Relaxed structures from a DFT study of B on O's site in WO3 (P21/c)

They can include metastable forms and reference structures, such as a clean host or a free molecule. Learned potentials proposed many of the starting structures, and made any amorphous part.

A periodic cell (BO47W16, charge +4, atomic moments summing to 1 μB), relaxed in r2SCAN:
64
Lattice="0 -10.3897 0 10.5708 0 0.0118 5.0934 -5.1948 7.7434" pbc="T T T"
O 3.846 -6.865 0.055
B 7.896 -2.749 0.296
O 10.248 -10.169 1.576
W 6.392 -9.013 1.645
W 1.095 -3.786 1.642
O 2.404 -10.642 1.682
O 7.66 -10.562 1.711
O 5.004 -10.17 1.654
W 1.348 -9.205 1.726
O 2.37 -5.381 1.733
O 4.984 -4.996 1.696
O 10.317 -4.972 1.689
O 8.131 -2.715 1.661
O 7.713 -5.389 1.794
W 3.73 -6.52 1.976
W 6.48 -4.114 2.034
O 8.083 -7.995 2.117
O 10.789 -7.624 2.105
O 5.415 -7.519 2.124
O 2.805 -2.818 2.098
O 5.54 -2.39 2.052
O 10.641 -2.298 2.083
W 3.981 -1.445 2.148
W 9.149 -11.456 2.236
O 2.78 -8.078 2.209
W 9.261 -6.639 2.171
O 11.676 -9.564 3.832
O 6.534 -9.353 3.792
O 11.758 -4.066 3.803
O 3.957 -11.462 3.86
O 9.263 -6.268 3.896
O 3.782 -6.206 3.886
O 6.493 -4.161 3.853
O 9.123 -11.25 3.959
W 11.698 -14.048 5.508
O 10.129 -13.129 5.527
W 6.451 -8.922 5.487
O 4.929 -7.946 5.453
O 7.716 -7.605 5.532
O 7.497 -12.693 5.571
O 12.86 -12.663 5.567
W 11.716 -9.447 5.603
O 10.636 -7.889 5.638
O 4.927 -13.239 5.66
W 3.87 -6.261 5.701
W 6.592 -3.924 5.779
O 13.408 -10.001 5.875
O 7.985 -5.009 5.941
O 13.201 -4.987 5.935
W 4.009 -11.696 6.009
O 5.428 -10.572 5.979
W 9.357 -6.557 5.998
O 10.608 -5.278 6.025
W 8.92 -11.656 6.05
O 8.013 -10.132 6.094
O 5.349 -5.423 6.136
O 10.7 -10.75 6.201
O 13.799 -7.201 7.24
O 6.508 -14.016 7.703
O 11.667 -13.92 7.668
O 14.36 -11.891 7.75
O 11.961 -8.773 7.695
O 6.343 -8.724 7.663
O 9.138 -6.817 7.711

A periodic cell (BO119W40, charge +5), relaxed in r2SCAN:
160
Lattice="5.0934 -10.3897 7.7434 -10.3788 -5.1948 -7.7494 5.4774 -10.3897 -7.7316" pbc="T T T"
W -3.553 -14.467 -13.743
O -5.043 -12.528 -12.655
O -3.928 -14.296 -11.595
O -0.989 -16.645 -11.529
B -4.837 -13.26 -11.529
O -5.302 -13.057 -10.249
O -2.591 -17.956 -9.859
W 1.52 -14.157 -9.913
O -0.014 -13.185 -9.888
O 0.054 -18.492 -9.827
O -2.611 -12.763 -9.823
W -1.06 -21.902 -9.664
O -2.171 -15.391 -9.49
W -3.52 -14.289 -9.49
O -4.872 -10.624 -9.471
O -7.485 -10.223 -9.469
O -2.2 -20.56 -9.418
W -0.888 -17.009 -9.406
O 0.463 -15.811 -9.413
O -4.872 -15.692 -9.438
O -2.232 -10.186 -9.377
W -6.381 -11.599 -9.308
W -1.055 -11.564 -9.343
O -1.138 -22.516 -7.763
O 1.487 -13.951 -7.758
O -3.764 -8.81 -7.755
O 1.521 -19.188 -7.747
O -1.115 -17.193 -7.677
O -3.768 -13.954 -7.72
O -6.384 -12.08 -7.623
O -1.086 -11.998 -7.643
O 4.137 -11.929 -7.643
O -6.366 -6.822 -7.643
W 1.429 -14.335 -6.051
W -3.789 -9.232 -6.054
W -1.349 -22.105 -6.046
O 2.623 -20.918 -5.981
O -0.074 -20.631 -6.034
W 1.395 -19.49 -6.024
O -2.664 -15.741 -5.966
O 2.642 -15.736 -6.016
O -0.038 -15.371 -5.999
O 5.234 -15.338 -5.99
O -2.637 -10.614 -6.021
O 2.569 -10.525 -5.98
O -5.326 -10.202 -6.032
O -0.088 -10.148 -6.032
W 1.324 -9.038 -6.044
O -7.997 -5.474 -5.999
O -5.403 -5.006 -6.017
O 5.2 -10.071 -5.948
W -3.931 -14.299 -5.784
O 0.346 -17.978 -5.581
O 5.661 -12.665 -5.594
W -6.605 -11.675 -5.608
O 2.856 -23.52 -5.488
O -2.317 -18.388 -5.524
O 2.971 -18.347 -5.514
W -1.254 -16.916 -5.502
W 4.055 -16.908 -5.491
O -2.253 -13.194 -5.506
O 3.009 -13.158 -5.523
O -4.887 -12.76 -5.54
O 0.442 -12.739 -5.516
W -1.131 -11.793 -5.483
W 3.957 -11.632 -5.509
O -7.541 -8.044 -5.549
O -2.288 -7.994 -5.512
O 2.958 -7.96 -5.534
O -4.837 -7.613 -5.493
O 0.36 -7.513 -5.538
W -6.357 -6.679 -5.505
W -1.261 -6.51 -5.493
O 1.401 -19.774 -3.886
O -3.852 -14.595 -3.85
O 1.455 -14.598 -3.875
O 6.68 -14.533 -3.862
O -3.822 -9.465 -3.868
O 1.37 -9.372 -3.89
O -3.899 -4.187 -3.887
O 4.049 -21.736 -3.774
O -1.227 -16.575 -3.785
O 4.058 -16.534 -3.781
O -1.178 -11.382 -3.776
O -6.464 -11.32 -3.807
O 4.024 -11.318 -3.782
O -1.239 -6.129 -3.787
W 1.364 -19.361 -2.177
W 6.646 -19.383 -2.188
O 7.781 -17.961 -2.188
W 1.442 -14.256 -2.164
W 6.589 -14.125 -2.152
O -5.454 -13.212 -2.151
W -3.718 -9.098 -2.157
W 1.331 -8.949 -2.196
O -0.176 -7.959 -2.154
O -2.766 -7.584 -2.169
O 2.549 -7.557 -2.233
W 1.314 -3.758 -2.169
O -0.181 -18.402 -2.129
O 5.099 -18.376 -2.144
O -2.781 -17.99 -2.128
O 2.498 -17.964 -2.139
W -3.926 -14.173 -2.082
O -0.158 -13.225 -2.125
O 5.088 -13.138 -2.123
O -2.779 -12.789 -2.106
O 2.497 -12.767 -2.121
O -0.198 -2.778 -2.137
O -2.799 -2.375 -2.144
O 8.153 -20.539 -1.656
O -5.02 -15.786 -1.659
O 0.277 -15.795 -1.673
O -5.006 -10.634 -1.658
O -2.359 -10.219 -1.669
O 5.561 -20.964 -1.647
W -1.242 -16.794 -1.612
W 4.078 -16.815 -1.617
O 5.563 -15.766 -1.638
O -2.409 -15.404 -1.62
O 2.888 -15.381 -1.643
W -1.126 -11.706 -1.626
W 3.972 -11.538 -1.632
O 0.283 -10.568 -1.632
O 2.832 -10.145 -1.64
W -1.258 -6.342 -1.612
O 0.279 -5.377 -1.648
O -2.428 -4.975 -1.644
O 6.575 -19.1 -0.015
O -3.971 -13.956 0.029
O 1.282 -13.969 0.005
O 6.596 -13.957 0.011
O 1.31 -8.682 -0.014
O 1.323 -3.574 -0.007
O 3.975 -17.189 0.089
O -1.304 -12.026 0.084
O 3.951 -11.929 0.08
O -1.31 -6.783 0.084
O 5.022 -15.346 1.73
W 1.16 -14.332 1.713
W 6.389 -14.168 1.743
O 2.38 -10.532 1.726
O -0.27 -10.161 1.698
W 1.147 -9.054 1.69
W 1.121 -3.775 1.725
O 2.386 -15.751 1.75
O 7.686 -15.767 1.822
O 5.029 -10.155 1.768
O 2.416 -5.385 1.791
O 2.738 -13.17 2.226
O 0.096 -12.777 2.2
O 5.419 -12.698 2.156
W -1.435 -11.711 2.25
W 3.733 -11.682 2.225
O 2.815 -7.994 2.238
O 0.19 -7.525 2.206
O 1.195 -9.387 3.838
O 6.456 -14.538 3.857
O 3.828 -11.33 3.936
W 3.818 -11.564 6.12

A periodic cell (BO119W40, charge +4, atomic moments summing to 1 μB), relaxed in r2SCAN:
160
Lattice="5.0934 -10.3897 7.7434 -10.3788 -5.1948 -7.7494 5.4774 -10.3897 -7.7316" pbc="T T T"
W -3.595 -14.376 -13.826
O -4.944 -12.776 -12.89
O -3.921 -14.358 -11.562
B -4.83 -13.314 -11.643
O -1.042 -16.588 -11.545
O -5.366 -12.97 -10.431
W 1.503 -14.157 -9.951
O 0.039 -18.5 -9.895
O -2.605 -17.934 -9.89
O -0.034 -13.189 -9.938
O -2.639 -12.763 -9.849
W -1.088 -21.887 -9.738
W -3.526 -14.308 -9.564
O 0.458 -15.82 -9.459
O -4.892 -15.677 -9.458
O -4.883 -10.604 -9.5
O -7.492 -10.21 -9.535
O -2.212 -20.54 -9.42
W -0.889 -17.03 -9.445
O -2.169 -15.375 -9.448
W -6.394 -11.592 -9.378
W -1.071 -11.556 -9.383
O -2.245 -10.177 -9.385
O -1.122 -22.52 -7.827
O 1.44 -19.231 -7.766
O -3.865 -13.901 -7.776
O 1.428 -13.939 -7.794
O -3.827 -8.767 -7.791
O -1.086 -17.226 -7.713
O -6.385 -12.078 -7.695
O -1.101 -11.992 -7.684
O 4.163 -11.964 -7.695
O -6.386 -6.806 -7.693
W -1.328 -22.063 -6.133
O 2.619 -20.978 -6.068
O -2.697 -15.747 -6.08
O 2.583 -15.739 -6.06
W 1.397 -14.278 -6.081
O -2.662 -10.561 -6.078
W -3.802 -9.135 -6.081
W 1.447 -9.104 -6.061
O -7.979 -5.371 -6.069
W 1.526 -19.526 -6.036
O -0.07 -15.405 -6.022
O 5.223 -15.371 -5.993
O 2.624 -10.517 -6.049
O -5.341 -10.195 -6.038
O -0.047 -10.178 -6.024
O 5.228 -10.157 -5.992
O -5.367 -5.015 -6.035
O -0.072 -20.709 -5.918
W -3.832 -14.363 -5.922
W -6.476 -11.719 -5.653
O -2.372 -18.351 -5.606
O 2.918 -18.35 -5.622
O -2.35 -13.141 -5.593
O 2.938 -13.143 -5.598
O 5.605 -12.771 -5.573
O -7.62 -7.951 -5.61
O -2.337 -7.957 -5.587
O 2.862 -23.529 -5.534
O 0.295 -18.048 -5.54
W -1.149 -16.955 -5.538
W 4.05 -16.805 -5.544
O -4.989 -12.774 -5.537
O 0.322 -12.79 -5.536
W -1.182 -11.702 -5.529
W 4.083 -11.711 -5.53
O 2.945 -7.9 -5.5
O -4.937 -7.62 -5.503
O 0.328 -7.579 -5.523
W -6.4 -6.567 -5.533
W -1.167 -6.519 -5.516
O 1.454 -19.789 -3.902
O -3.838 -14.59 -3.928
O 1.456 -14.605 -3.906
O 6.708 -14.545 -3.892
O -6.554 -11.274 -3.857
O -3.795 -9.455 -3.891
O 1.395 -9.392 -3.902
O -3.878 -4.198 -3.916
O 4.024 -21.741 -3.795
O -1.266 -16.567 -3.833
O 3.998 -16.534 -3.819
O -1.245 -11.365 -3.811
O 4.014 -11.334 -3.813
O -1.26 -6.137 -3.809
O -5.478 -13.197 -2.261
W 1.346 -19.355 -2.202
W 6.648 -19.39 -2.201
O -0.192 -18.385 -2.202
O 5.089 -18.383 -2.183
O -2.798 -17.988 -2.166
O 7.76 -17.948 -2.2
W 1.443 -14.273 -2.193
W -3.956 -14.17 -2.186
W 6.577 -14.117 -2.196
O -0.17 -13.229 -2.184
O 5.078 -13.129 -2.197
O 2.479 -12.766 -2.154
W -3.721 -9.118 -2.173
W 1.297 -8.952 -2.215
O -0.214 -7.968 -2.207
O -2.795 -7.58 -2.156
O 2.501 -7.557 -2.219
W 1.297 -3.762 -2.237
O -0.212 -2.772 -2.228
O -2.818 -2.369 -2.169
O 2.486 -17.956 -2.143
O -2.796 -12.786 -2.148
O 5.55 -20.966 -1.681
O 8.144 -20.54 -1.662
W -1.274 -16.781 -1.656
W 4.079 -16.831 -1.651
O -5.035 -15.774 -1.72
O 0.256 -15.788 -1.717
O 5.551 -15.762 -1.706
O -2.44 -15.39 -1.662
O 2.884 -15.379 -1.667
W -1.138 -11.739 -1.655
W 3.945 -11.538 -1.67
O -5.02 -10.642 -1.729
O 0.26 -10.584 -1.677
O -2.37 -10.222 -1.662
O 2.813 -10.146 -1.652
W -1.277 -6.337 -1.656
O 0.272 -5.376 -1.707
O -2.438 -4.961 -1.662
O 6.525 -13.916 -0.052
O 1.28 -3.572 -0.069
O 6.582 -19.1 -0.029
O 1.276 -13.958 -0.042
O -4.044 -13.902 -0.042
O 3.95 -11.934 0.037
O 1.241 -8.683 -0.048
O -1.307 -6.766 0.044
O 4.007 -17.189 0.054
O -1.28 -12.061 0.055
O 7.674 -15.75 1.639
O 2.413 -15.754 1.679
O 5.021 -15.367 1.72
W 1.254 -14.348 1.667
W 6.4 -14.139 1.686
O 2.364 -10.514 1.679
O -0.275 -10.204 1.705
O 5.024 -10.157 1.739
W 1.137 -9.021 1.668
O 2.417 -5.345 1.667
W 1.26 -3.884 1.654
O 5.365 -12.721 2.135
O 2.724 -13.139 2.167
O 0.097 -12.823 2.212
W -1.365 -11.74 2.23
W 3.739 -11.621 2.189
O 2.73 -7.927 2.156
O 0.083 -7.583 2.196
O 6.482 -14.556 3.798
O 1.215 -9.388 3.826
O 3.791 -11.302 3.909
W 3.811 -11.57 6.077

A periodic cell (BO47W16, charge +5), relaxed in r2SCAN:
64
Lattice="0 -10.3897 0 10.5708 0 0.0118 5.0934 -5.1948 7.7434" pbc="T T T"
O 1.189 -3.835 0.004
O 4.082 -6.8 0.096
O 4.117 -1.553 0.076
O 9.329 -1.615 0.107
O 0.764 -8.255 0.541
O 2.427 -10.56 1.438
O 7.55 -5.372 1.525
W 6.623 -9.225 1.717
O 2.557 -5.38 1.741
W 1.285 -4.126 1.721
W 6.388 -3.799 1.66
O 7.748 -10.636 1.768
O 5.049 -10.153 1.814
O 5.023 -4.941 1.755
O 10.395 -10.281 1.91
O 10.478 -5.42 1.918
W 1.326 -9.31 1.995
W 3.897 -11.748 2.096
O 8.348 -8.04 2.098
O 2.779 -2.751 2.053
O 2.775 -7.996 2.223
O 5.584 -7.557 2.191
W 8.869 -6.329 2.224
O 8.029 -2.897 2.164
O 10.699 -2.587 2.2
W 4.027 -6.637 2.259
O 5.455 -2.297 2.298
W 9.227 -1.507 2.252
O 6.449 -4.188 3.821
O 3.654 -11.327 3.87
O 6.67 -9.289 3.851
O 11.825 -9.33 3.869
O 11.923 -4.192 3.871
O 9.18 -11.516 3.954
O 3.961 -6.244 3.963
O 8.806 -6.061 3.958
O 10.1 -7.921 5.451
W 6.554 -3.866 5.514
O 7.603 -12.82 5.638
O 12.917 -12.743 5.644
W 6.635 -9.109 5.59
O 12.819 -7.535 5.641
W 11.926 -3.929 5.603
O 10.276 -13.209 5.669
W 11.61 -8.837 5.666
O 4.941 -8.035 5.654
W 14.242 -11.378 5.805
O 5.29 -10.602 5.799
O 7.556 -7.545 5.793
O 10.583 -5.381 5.94
O 7.971 -10.259 6.035
O 4.992 -13.219 6.097
W 9.298 -11.738 6.114
O 10.664 -10.524 6.054
W 14.593 -6.544 6.128
W 9.074 -6.345 6.099
O 5.408 -5.364 6.129
O 13.287 -5.036 6.05
O 13.222 -10.031 6.207
O 7.917 -4.906 6.262
B 4.923 -12.919 7.454
O 11.74 -14.079 7.739
O 14.513 -12.013 7.735
O 11.491 -8.603 7.683

A periodic cell (BO119W40, charge +5), relaxed in r2SCAN:
160
Lattice="5.0934 -10.3897 7.7434 -10.3788 -5.1948 -7.7494 5.4774 -10.3897 -7.7316" pbc="T T T"
W -3.563 -14.57 -13.472
O -1.032 -16.579 -11.597
O -3.686 -14.615 -11.643
O -6.371 -11.391 -11.645
O 0.014 -18.397 -9.937
O -2.62 -17.976 -9.924
W 1.616 -14.251 -9.945
O -5.274 -13.219 -9.934
O 0.018 -13.231 -9.923
O -2.606 -12.795 -9.901
W -1.12 -21.85 -9.793
W -3.745 -14.176 -9.774
O -2.237 -15.406 -9.473
W -6.366 -11.554 -9.54
O -4.828 -10.631 -9.518
O -7.497 -10.178 -9.514
O -2.218 -20.536 -9.404
W -1.05 -16.816 -9.422
O -4.855 -15.796 -9.441
O 0.452 -15.795 -9.444
W -0.953 -11.702 -9.407
O -2.187 -10.237 -9.433
B 0.064 -23.384 -8.025
O 1.463 -19.212 -7.779
O -3.776 -13.964 -7.814
O 1.466 -13.976 -7.773
O -6.41 -11.961 -7.752
O -3.772 -8.817 -7.801
O -0.936 -22.513 -7.693
O -1.124 -17.206 -7.711
O -1.075 -12.042 -7.696
O 4.178 -11.987 -7.667
O -6.329 -6.891 -7.713
O 1.053 -23.866 -7.235
O -7.969 -5.465 -6.236
O 2.667 -20.985 -6.096
W 1.509 -19.618 -6.079
O -2.704 -15.806 -6.066
O 2.577 -15.782 -6.05
W -3.832 -14.423 -6.076
W 1.372 -14.354 -6.067
O -2.662 -10.619 -6.085
O 2.609 -10.602 -6.057
W -3.791 -9.203 -6.088
W 1.458 -9.199 -6.073
O -5.383 -5.005 -6.068
O 0.027 -20.793 -6.018
O -0.097 -15.421 -6.043
O 5.2 -15.377 -6.033
O -5.348 -10.163 -6.024
O -0.062 -10.185 -6.017
O 5.219 -10.178 -5.927
W -6.438 -11.809 -5.817
W -1.469 -21.935 -5.666
O 3.119 -8.02 -5.654
O -2.35 -18.415 -5.606
O 2.959 -18.381 -5.589
O 0.328 -18.084 -5.561
W -1.15 -17.046 -5.553
O -2.311 -13.206 -5.566
O 2.963 -13.222 -5.554
O -4.911 -12.752 -5.642
O -7.575 -7.995 -5.595
O -2.258 -8.018 -5.591
O 0.439 -7.551 -5.55
W -6.364 -6.651 -5.553
O 2.895 -23.572 -5.494
W 4.027 -16.887 -5.532
O 0.371 -12.782 -5.542
O 5.649 -12.777 -5.549
W -1.182 -11.787 -5.515
W 4.082 -11.818 -5.505
O -4.842 -7.593 -5.526
W -1.119 -6.608 -5.535
O -3.918 -14.607 -3.963
O 1.493 -19.846 -3.921
O 1.395 -14.612 -3.91
O 6.675 -14.58 -3.905
O -6.493 -11.441 -3.863
O -3.822 -9.416 -3.925
O 1.443 -9.389 -3.928
O -3.853 -4.234 -3.921
O 4.067 -21.781 -3.814
O -1.231 -16.632 -3.847
O 4.021 -16.54 -3.821
O -1.261 -11.395 -3.813
O 4.013 -11.38 -3.807
O -1.213 -6.194 -3.833
W 1.534 -19.488 -2.206
W 6.624 -19.369 -2.183
O -0.137 -18.466 -2.181
O 5.13 -18.359 -2.183
O -2.794 -17.975 -2.169
O 2.532 -17.997 -2.18
W -3.745 -14.378 -2.249
W 1.322 -14.182 -2.207
W 6.56 -14.131 -2.212
O -0.218 -13.216 -2.185
O 5.038 -13.179 -2.209
O 2.461 -12.777 -2.162
W -3.91 -8.991 -2.223
W 1.348 -9.002 -2.221
O -0.2 -8.014 -2.198
O -2.782 -7.591 -2.161
O 2.482 -7.591 -2.177
W 1.305 -3.764 -2.228
O -0.201 -2.771 -2.201
O -2.783 -2.402 -2.162
O 7.849 -17.998 -2.107
O -2.823 -12.833 -2.127
O -5.033 -10.605 -1.765
O 5.572 -20.99 -1.696
W -1.114 -16.999 -1.695
O -5.015 -15.758 -1.653
O 0.25 -15.818 -1.71
O 5.564 -15.772 -1.685
O -2.4 -15.421 -1.701
O 2.854 -15.39 -1.669
O -5.37 -13.25 -1.656
O 0.25 -10.607 -1.704
O -2.434 -10.214 -1.665
O 2.838 -10.168 -1.655
W -1.215 -6.428 -1.668
O 0.28 -5.393 -1.713
O -2.407 -5.01 -1.695
O 8.141 -20.577 -1.63
W 4.032 -16.75 -1.641
W -1.261 -11.605 -1.64
W 3.978 -11.576 -1.643
O 1.302 -3.602 -0.054
O 6.573 -19.17 -0.036
O 1.3 -13.988 -0.045
O 6.489 -13.881 -0.046
O 1.231 -8.736 -0.042
O -1.288 -6.806 0.04
O 4.004 -17.187 0.057
O -1.297 -12.036 0.064
O 3.928 -11.973 0.066
O 7.543 -15.764 1.631
O 2.41 -15.807 1.684
O 4.958 -15.311 1.709
W 1.262 -14.43 1.651
W 6.312 -14.113 1.685
O 2.345 -10.533 1.708
O -0.287 -10.186 1.718
O 4.998 -10.138 1.689
W 1.108 -9.047 1.674
O 2.419 -5.374 1.727
W 1.238 -3.967 1.662
O 2.797 -7.984 2.095
O 2.75 -13.167 2.205
O 0.151 -12.822 2.199
O 5.405 -12.64 2.174
W -1.335 -11.816 2.217
W 3.706 -11.643 2.212
O 0.154 -7.537 2.195
O 6.468 -14.543 3.799
O 1.245 -9.35 3.835
O 3.807 -11.294 3.928
W 3.813 -11.57 6.108

A periodic cell (BO47W16, charge +5), relaxed in r2SCAN:
64
Lattice="0 -10.3897 0 10.5708 0 0.0118 5.0934 -5.1948 7.7434" pbc="T T T"
O 1.138 -8.768 0.013
O 3.998 -6.755 0.051
O 4.014 -1.72 0.121
O 9.265 -1.532 0.063
O 10.348 -5.101 1.39
O 2.367 -10.735 1.493
O 7.56 -5.417 1.639
W 1.217 -4.03 1.583
O 4.951 -10.191 1.69
W 1.328 -9.318 1.666
O 2.455 -5.343 1.719
W 6.377 -3.782 1.716
O 7.644 -10.608 1.752
O 10.275 -10.14 1.837
W 6.466 -9.27 1.764
W 8.919 -6.474 1.783
O 5.002 -4.954 1.83
O 8.101 -8.009 2.145
O 2.607 -7.949 2.112
O 5.42 -7.61 2.106
O 8.07 -2.851 2.091
O 10.753 -2.443 2.134
W 9.232 -11.821 2.198
W 3.907 -6.586 2.197
W 3.809 -11.81 2.253
O 5.447 -2.283 2.287
O 2.751 -2.827 2.351
O 9.66 -6.22 3.531
O 6.459 -9.388 3.799
O 11.75 -9.281 3.784
O 11.45 -4.472 3.822
O 9.135 -11.526 3.916
O 3.792 -11.234 3.924
O 3.842 -6.324 3.919
O 6.576 -4.18 3.853
B 10.558 -5.419 4.202
O 7.559 -7.531 5.433
O 4.86 -13.16 5.462
O 12.839 -12.766 5.462
W 6.566 -9.12 5.543
W 11.636 -8.963 5.529
W 6.381 -3.764 5.547
O 10.184 -13.281 5.637
O 10.096 -8.038 5.587
O 10.498 -5.531 5.598
O 7.559 -12.796 5.668
O 4.931 -8.064 5.665
O 12.824 -7.612 5.653
W 11.883 -14.189 5.807
O 7.965 -10.204 5.919
O 13.177 -5.048 5.913
W 14.409 -11.524 5.959
O 10.633 -10.618 5.985
O 5.296 -5.382 5.997
W 9.22 -11.752 6.063
O 5.359 -10.595 6.064
O 13.21 -10.213 6.08
W 14.505 -6.563 6.07
W 8.915 -6.519 6.184
O 7.913 -5.042 6.18
O 11.691 -14.081 7.663
O 14.338 -12.131 7.728
O 6.555 -8.741 7.661
O 11.513 -8.749 7.735

A periodic cell (BO119W40, charge +5), relaxed in r2SCAN:
160
Lattice="5.0934 -10.3897 7.7434 -10.3788 -5.1948 -7.7494 5.4774 -10.3897 -7.7316" pbc="T T T"
W -3.497 -14.542 -13.822
O -5.76 -11.408 -11.887
O -3.71 -14.556 -11.698
O -0.965 -16.603 -11.594
W -3.738 -14.208 -9.959
W 1.566 -14.244 -9.959
O 0.063 -18.416 -9.933
O -2.543 -17.994 -9.933
O -5.283 -13.239 -9.872
O 0.03 -13.211 -9.916
O -2.589 -12.811 -9.933
O -4.876 -10.722 -9.858
O -7.451 -10.243 -9.558
W -1.019 -21.955 -9.535
O -2.197 -15.401 -9.486
O -2.254 -10.236 -9.496
O -2.164 -20.595 -9.406
W -1.046 -16.793 -9.418
O -4.796 -15.813 -9.438
O 0.498 -15.812 -9.442
W -6.546 -11.794 -9.384
W -1.016 -11.656 -9.411
O 1.58 -19.101 -7.831
O -3.746 -13.997 -7.797
O 1.518 -13.973 -7.782
O -3.769 -8.847 -7.813
O -1.069 -22.484 -7.704
O -1.101 -17.193 -7.711
O -6.431 -11.992 -7.662
O -1.116 -12.021 -7.702
O 4.181 -11.991 -7.677
O -6.31 -6.871 -7.718
O 0 -20.644 -6.268
O -7.92 -5.537 -6.173
O 2.666 -20.889 -6.078
W 1.474 -19.54 -6.135
W -3.838 -14.401 -6.092
W 1.432 -14.342 -6.073
O -2.654 -10.628 -6.067
O -0.052 -10.193 -6.074
W 1.458 -9.211 -6.072
O -5.347 -5.035 -6.091
O -2.663 -15.793 -6.039
O 2.633 -15.763 -6.04
O -0.04 -15.394 -6.044
O 5.245 -15.382 -6.047
O 2.654 -10.569 -6.031
O -5.321 -10.185 -6.015
O 5.23 -10.087 -5.977
W -1.411 -22 -5.94
W -3.795 -9.254 -5.95
O -2.307 -18.411 -5.582
O 0.366 -18.018 -5.583
O 3.024 -13.177 -5.562
O -4.915 -12.772 -5.591
O 0.422 -12.769 -5.551
O 5.719 -12.756 -5.588
O -7.508 -8.044 -5.574
O -2.238 -8.029 -5.609
O -4.789 -7.6 -5.551
O 0.454 -7.56 -5.567
W -6.337 -6.671 -5.554
W -1.101 -6.61 -5.552
O 2.7 -23.443 -5.526
O 2.949 -18.351 -5.472
W -1.16 -16.995 -5.546
W 4.05 -16.9 -5.515
O -2.284 -13.205 -5.543
W -6.466 -11.819 -5.53
W -1.142 -11.818 -5.526
W 4.16 -11.781 -5.516
O 3.099 -7.97 -5.522
O 1.164 -20.072 -3.911
O -3.885 -14.633 -3.918
O 1.45 -14.595 -3.923
O 6.708 -14.592 -3.892
O 1.386 -9.456 -3.925
O -3.811 -9.448 -3.944
O -3.877 -4.229 -3.935
O 4.065 -21.78 -3.831
O -1.19 -16.612 -3.836
O 4.106 -16.514 -3.81
O -6.464 -11.381 -3.794
O -1.215 -11.377 -3.833
O 4.103 -11.384 -3.81
O -1.171 -6.204 -3.848
B 0.266 -21.012 -3.499
O 2.537 -17.97 -2.251
W 6.648 -19.376 -2.197
O -0.115 -18.421 -2.162
O 5.131 -18.369 -2.18
O -2.741 -18.003 -2.191
O 7.83 -18.001 -2.176
W -3.981 -14.314 -2.202
W 1.379 -14.182 -2.217
W 6.642 -14.153 -2.197
O -5.431 -13.227 -2.168
O -0.154 -13.205 -2.189
O 5.121 -13.191 -2.167
O -2.783 -12.833 -2.18
O 2.53 -12.782 -2.177
W 1.226 -9.194 -2.2
W -3.871 -8.966 -2.211
O -0.166 -8.029 -2.185
O -2.739 -7.595 -2.238
O 2.479 -7.631 -2.192
W 1.378 -3.786 -2.226
O -0.153 -2.816 -2.164
O -2.763 -2.43 -2.185
W 1.457 -19.307 -1.922
O 5.535 -20.976 -1.678
O 8.157 -20.607 -1.672
W -1.203 -16.798 -1.671
W 4.117 -16.737 -1.652
O -4.999 -15.841 -1.71
O 0.311 -15.801 -1.713
O -2.38 -15.416 -1.678
O 2.922 -15.388 -1.692
W -1.387 -11.722 -1.67
W 4.031 -11.577 -1.651
O 0.262 -10.669 -1.704
O -4.974 -10.623 -1.7
O -2.388 -10.209 -1.683
O 2.886 -10.165 -1.686
W -1.194 -6.391 -1.665
O 0.325 -5.42 -1.691
O -2.377 -5.009 -1.722
O 5.639 -15.783 -1.628
O 1.34 -13.986 -0.054
O 1.39 -3.631 -0.057
O 6.644 -19.162 -0.029
O 4.008 -17.206 0.037
O -3.952 -13.997 -0.02
O 6.583 -13.896 -0.026
O -1.378 -12.074 0.045
O 1.268 -8.763 -0.047
O -1.31 -6.812 0.037
O 3.947 -11.978 0.058
W 1.277 -14.43 1.642
O 2.439 -15.798 1.684
O 7.588 -15.778 1.692
O 5.004 -15.327 1.681
W 6.351 -14.116 1.702
O 2.364 -10.534 1.704
O -0.276 -10.219 1.679
O 5.01 -10.163 1.686
W 1.12 -9.072 1.67
O 2.445 -5.405 1.749
W 1.28 -3.986 1.658
O 2.729 -13.153 2.195
O 0.046 -12.868 2.16
O 5.418 -12.658 2.16
W -1.386 -11.79 2.199
W 3.729 -11.643 2.196
O 2.783 -8.008 2.204
O 0.165 -7.559 2.168
O 6.486 -14.557 3.792
O 1.201 -9.399 3.827
O 3.825 -11.331 3.915
W 3.795 -11.634 6.088

A periodic cell (BO47W16, charge +5), relaxed in r2SCAN:
64
Lattice="0 -10.3897 0 10.5708 0 0.0118 5.0934 -5.1948 7.7434" pbc="T T T"
O 9.344 -6.85 0.043
O 4.019 -1.66 0.034
O 9.229 -1.609 0.021
O 3.9 -6.831 0.079
O 10.273 -10.043 1.616
W 6.459 -9.25 1.633
O 7.633 -5.453 1.595
O 5.022 -4.891 1.607
W 1.093 -3.856 1.643
O 2.382 -10.684 1.653
O 7.666 -10.688 1.71
O 4.981 -10.251 1.668
O 10.234 -4.938 1.679
O 2.169 -5.697 1.795
W 6.712 -3.846 1.752
B 1.608 -6.912 1.954
O 10.821 -2.266 2.012
W 9.185 -11.655 2.135
O 8.121 -8.085 2.094
O 2.562 -7.934 2.061
O 5.494 -7.593 2.08
O 10.934 -7.459 2.094
W 9.055 -6.576 2.112
W 4.178 -6.388 2.092
O 2.87 -2.981 2.09
W 11.847 -9.444 2.243
O 8.22 -2.895 2.195
O 5.575 -2.401 2.224
W 3.946 -1.537 2.16
O 6.486 -9.408 3.747
O 6.52 -4.367 3.692
O 3.813 -11.487 3.844
O 9.253 -11.389 3.846
O 4.024 -6.182 3.823
O 9.085 -6.245 3.825
O 11.74 -4.162 3.751
O 11.768 -9.711 3.96
W 6.454 -3.891 5.388
O 4.958 -13.28 5.548
W 6.515 -9.1 5.477
O 7.629 -7.671 5.529
O 12.906 -7.694 5.482
W 11.788 -3.898 5.487
O 10.213 -13.217 5.601
O 7.591 -12.921 5.564
O 12.908 -12.88 5.568
O 10.235 -8.06 5.569
O 4.954 -8.022 5.581
O 5.315 -10.633 5.937
O 7.923 -10.337 5.911
W 11.744 -8.978 5.861
O 10.569 -5.43 5.943
O 13.207 -5.14 5.891
W 14.507 -6.475 6.049
W 9.184 -11.704 6.093
W 14.413 -11.662 6.067
O 13.208 -10.294 6.103
W 9.073 -6.428 6.071
O 5.365 -5.365 6.134
O 7.872 -5.06 6.124
O 10.602 -10.604 6.201
O 11.685 -14.115 7.671
O 6.447 -8.913 7.668
O 11.773 -8.633 7.734
